Relaxed structures: CoPdNi2Si8

Biaxial strain was applied to CoPdNi2Si8 in the (010) plane. Positive strain is tensile. Indices refer to the conventional cell of the ordered crystal (Cm). The atoms and the rest of the lattice relaxed, so that the only stress is the imposed one.

CoPdNi2Si8 (Cm), relaxed in PBEsol (Quantum ESPRESSO):
{"group": "Cm", "cell": {"a": 12.785, "b": 3.832, "c": 6.692, "beta": 99.38}, "sites": [["Co", "2a", 0.247, 0, 0.741], ["Ni", "2a", 0.2532, 0.5, 0.2517], ["Ni", "2a", 0.4991, 0, 0.5025], ["Pd", "2a", 0.0006, 0, 0.0047], ["Si", "2a", 0.0655, 0, 0.6787], ["Si", "2a", 0.0704, 0.5, 0.2075], ["Si", "2a", 0.1875, 0.5, 0.5638], ["Si", "2a", 0.1965, 0, 0.0605], ["Si", "2a", 0.3041, 0.5, 0.9257], ["Si", "2a", 0.3116, 0, 0.4379], ["Si", "2a", 0.4289, 0, 0.7981], ["Si", "2a", 0.4355, 0.5, 0.3278]]}

CoPdNi2Si8 (Cm), -0.8% biaxial strain in the (010) plane, relaxed in r2SCAN (VASP):
{"group": "Cm", "cell": {"a": 12.675, "b": 3.852, "c": 6.644, "beta": 99.25}, "sites": [["Co", "2a", 0.2469, 0, 0.7408], ["Ni", "2a", 0.2534, 0.5, 0.2519], ["Ni", "2a", 0.4991, 0, 0.5024], ["Pd", "2a", 0.0007, 0, 0.0049], ["Si", "2a", 0.0648, 0, 0.6772], ["Si", "2a", 0.0699, 0.5, 0.2063], ["Si", "2a", 0.1875, 0.5, 0.5642], ["Si", "2a", 0.1973, 0, 0.062], ["Si", "2a", 0.3034, 0.5, 0.9247], ["Si", "2a", 0.3116, 0, 0.4368], ["Si", "2a", 0.4294, 0, 0.7992], ["Si", "2a", 0.4361, 0.5, 0.3296]]}

CoPdNi2Si8 (Cm), -0.8% biaxial strain in the (010) plane, relaxed in PBEsol (Quantum ESPRESSO):
{"group": "Cm", "cell": {"a": 12.682, "b": 3.86, "c": 6.638, "beta": 99.39}, "sites": [["Co", "2a", 0.247, 0, 0.7414], ["Ni", "2a", 0.2532, 0.5, 0.2517], ["Ni", "2a", 0.4991, 0, 0.5023], ["Pd", "2a", 0.0007, 0, 0.0045], ["Si", "2a", 0.0651, 0, 0.6773], ["Si", "2a", 0.0696, 0.5, 0.2053], ["Si", "2a", 0.1878, 0.5, 0.5646], ["Si", "2a", 0.1971, 0, 0.062], ["Si", "2a", 0.3037, 0.5, 0.925], ["Si", "2a", 0.3112, 0, 0.4369], ["Si", "2a", 0.4296, 0, 0.8], ["Si", "2a", 0.436, 0.5, 0.3291]]}

CoPdNi2Si8 (Cm), +0.8% biaxial strain in the (010) plane, relaxed in r2SCAN (VASP):
{"group": "Cm", "cell": {"a": 12.879, "b": 3.801, "c": 6.751, "beta": 99.25}, "sites": [["Co", "2a", 0.2469, 0, 0.7403], ["Ni", "2a", 0.2534, 0.5, 0.2518], ["Ni", "2a", 0.4991, 0, 0.5028], ["Pd", "2a", 0.0006, 0, 0.0051], ["Si", "2a", 0.0657, 0, 0.6798], ["Si", "2a", 0.0714, 0.5, 0.2104], ["Si", "2a", 0.1868, 0.5, 0.5626], ["Si", "2a", 0.1961, 0, 0.0593], ["Si", "2a", 0.3043, 0.5, 0.9263], ["Si", "2a", 0.3124, 0, 0.4388], ["Si", "2a", 0.4281, 0, 0.7957], ["Si", "2a", 0.4352, 0.5, 0.327]]}

CoPdNi2Si8 (Cm), +0.8% biaxial strain in the (010) plane, relaxed in PBEsol (Quantum ESPRESSO):
{"group": "Cm", "cell": {"a": 12.887, "b": 3.804, "c": 6.745, "beta": 99.39}, "sites": [["Co", "2a", 0.2471, 0, 0.7409], ["Ni", "2a", 0.2532, 0.5, 0.2516], ["Ni", "2a", 0.4992, 0, 0.5027], ["Pd", "2a", 0.0006, 0, 0.0047], ["Si", "2a", 0.0659, 0, 0.68], ["Si", "2a", 0.0711, 0.5, 0.2095], ["Si", "2a", 0.1872, 0.5, 0.563], ["Si", "2a", 0.1959, 0, 0.0591], ["Si", "2a", 0.3046, 0.5, 0.9267], ["Si", "2a", 0.312, 0, 0.4391], ["Si", "2a", 0.4283, 0, 0.7964], ["Si", "2a", 0.4351, 0.5, 0.3264]]}

CoPdNi2Si8 (Cm), +1.6% biaxial strain in the (010) plane, relaxed in r2SCAN (VASP):
{"group": "Cm", "cell": {"a": 12.981, "b": 3.778, "c": 6.805, "beta": 99.25}, "sites": [["Co", "2a", 0.247, 0, 0.7401], ["Ni", "2a", 0.2534, 0.5, 0.2516], ["Ni", "2a", 0.4992, 0, 0.503], ["Pd", "2a", 0.0006, 0, 0.0051], ["Si", "2a", 0.0662, 0, 0.681], ["Si", "2a", 0.072, 0.5, 0.2122], ["Si", "2a", 0.1865, 0.5, 0.5619], ["Si", "2a", 0.1956, 0, 0.0579], ["Si", "2a", 0.3047, 0.5, 0.9272], ["Si", "2a", 0.3128, 0, 0.4399], ["Si", "2a", 0.4275, 0, 0.7941], ["Si", "2a", 0.4348, 0.5, 0.3259]]}

CoPdNi2Si8 (Cm), +1.6% biaxial strain in the (010) plane, relaxed in PBEsol (Quantum ESPRESSO):
{"group": "Cm", "cell": {"a": 12.989, "b": 3.779, "c": 6.799, "beta": 99.39}, "sites": [["Co", "2a", 0.2471, 0, 0.7407], ["Ni", "2a", 0.2532, 0.5, 0.2515], ["Ni", "2a", 0.4992, 0, 0.5029], ["Pd", "2a", 0.0005, 0, 0.0047], ["Si", "2a", 0.0664, 0, 0.6813], ["Si", "2a", 0.0717, 0.5, 0.2113], ["Si", "2a", 0.1869, 0.5, 0.5622], ["Si", "2a", 0.1953, 0, 0.0576], ["Si", "2a", 0.305, 0.5, 0.9277], ["Si", "2a", 0.3125, 0, 0.4402], ["Si", "2a", 0.4276, 0, 0.7947], ["Si", "2a", 0.4347, 0.5, 0.3251]]}

CoPdNi2Si8 (Cm), +1.6% biaxial strain in the (010) plane, other dimensions held, relaxed in r2SCAN (VASP):
{"group": "Cm", "cell": {"a": 12.981, "b": 3.827, "c": 6.805, "beta": 99.25}, "sites": [["Co", "2a", 0.2469, 0, 0.7402], ["Ni", "2a", 0.2534, 0.5, 0.2519], ["Ni", "2a", 0.4991, 0, 0.5028], ["Pd", "2a", 0.0006, 0, 0.005], ["Si", "2a", 0.0658, 0, 0.6798], ["Si", "2a", 0.0714, 0.5, 0.2106], ["Si", "2a", 0.1868, 0.5, 0.5628], ["Si", "2a", 0.1961, 0, 0.0592], ["Si", "2a", 0.3042, 0.5, 0.9261], ["Si", "2a", 0.3124, 0, 0.4391], ["Si", "2a", 0.4279, 0, 0.7955], ["Si", "2a", 0.4353, 0.5, 0.3271]]}

CoPdNi2Si8 (Cm), +1.6% biaxial strain in the (010) plane, other dimensions held, relaxed in PBEsol (Quantum ESPRESSO):
{"group": "Cm", "cell": {"a": 12.989, "b": 3.831, "c": 6.799, "beta": 99.39}, "sites": [["Co", "2a", 0.2471, 0, 0.7408], ["Ni", "2a", 0.2532, 0.5, 0.2517], ["Ni", "2a", 0.4992, 0, 0.5028], ["Pd", "2a", 0.0006, 0, 0.0046], ["Si", "2a", 0.066, 0, 0.68], ["Si", "2a", 0.0711, 0.5, 0.2095], ["Si", "2a", 0.1872, 0.5, 0.5632], ["Si", "2a", 0.1959, 0, 0.059], ["Si", "2a", 0.3045, 0.5, 0.9264], ["Si", "2a", 0.3121, 0, 0.4393], ["Si", "2a", 0.4281, 0, 0.7963], ["Si", "2a", 0.4352, 0.5, 0.3265]]}
